Crystal record: Ti2WAl2Ga (C2/m)

Ti2WAl2Ga was built from Hf2WAl3 (R-3m) by replacing 33.3% of the Al by Ga in an ordered pattern, then replacing Hf by Ti.

Method
The geometry is from r2SCAN (our DFT code, 500 eV cutoff) under symmetry constraints. Values from the hybrid HSE06 (our DFT code), PBEsol (our DFT code) and the machine-learned potential PET-OMat-S follow a separate relaxation.

Computing times, on virtual CPUs of a shared AMD EPYC server
Method | k-points | One run
r2SCAN (our DFT code) | 9×9×9 | 82 s on 1 CPU
r2SCAN (VASP) | 9×9×9 | not given
PBEsol (our DFT code) | 9×9×9 | 43 s on 1 CPU
rSCAN (VASP) | 9×9×9 | not given
rMS-RPBEl (VASP) | 9×9×9 | not given
HSE06 (our DFT code) | 9×9×9 | 52 s on 8 CPUs
PET-OMat-S | n/a | under 1 s on 1 CPU
PBEsol+DMFT (w2dynamics) | 8×8×8 | not given
One run is the wall time to compute the 6-atom cell from scratch, at fixed geometry with those k-points, plus any analysis of its bands, orbitals and charges, which differs between methods. DMFT's k-points and times are for primitive cells, which can have fewer atoms, and one run covers its bands and all the iterations of its loop.

HSE06 tends to make a metal's bands too wide and its moments too large, so a GGA is often nearer to measurement. The density of states is a broadened average over interpolated bands, and can be 20% or more from the value at the Fermi level itself.

Structure
The crystal is monoclinic (C2/m). Its primitive cell in POSCAR format:
Ti2WAl2Ga
1.0
-2.6849 -2.5582 3.6389
-2.6849 2.5582 3.6389
-5.1809 0 0.0298
Ga Al Ti W
1 2 2 1
Direct
0 0 0.5
0.5 0 0
0 0.5 0
0.3691 0.3691 0.3683
0.6309 0.6309 0.6317
0 0 0

Stability
At 0 K, PBEsol finds no imaginary vibration at the zone centre.

Properties
Property | r2SCAN | HSE06 | PBEsol | PET-OMat-S
Formation energy (eV/atom) | −0.293 | −0.286 | −0.248 | −0.236
Volume per atom (Å³) | 16.01 | 15.96 | 15.82 | 16.27
Bulk modulus (GPa) | n/a | n/a | 147 | 130
Density of states within 0.4 eV of E_F (states/eV per atom) | 0.62 | 0.47 | 0.70 | n/a
Shear modulus (GPa) | n/a | n/a | 95 | 83
Debye temperature from elasticity (K) | n/a | n/a | 483 | 453

It has no band gap in r2SCAN, and the states at the Fermi level are mainly Ti d. It has none in HSE06 either. Dynamical mean-field theory (PBEsol+DMFT in w2dynamics; U = 3.7 eV and J = 0.57 eV on Ti d) describes the paramagnet at 600 K. Such results depend on U and J. The paramagnet is a Fermi liquid. It has a mass enhancement of 1.2 and no large unscreened d moment.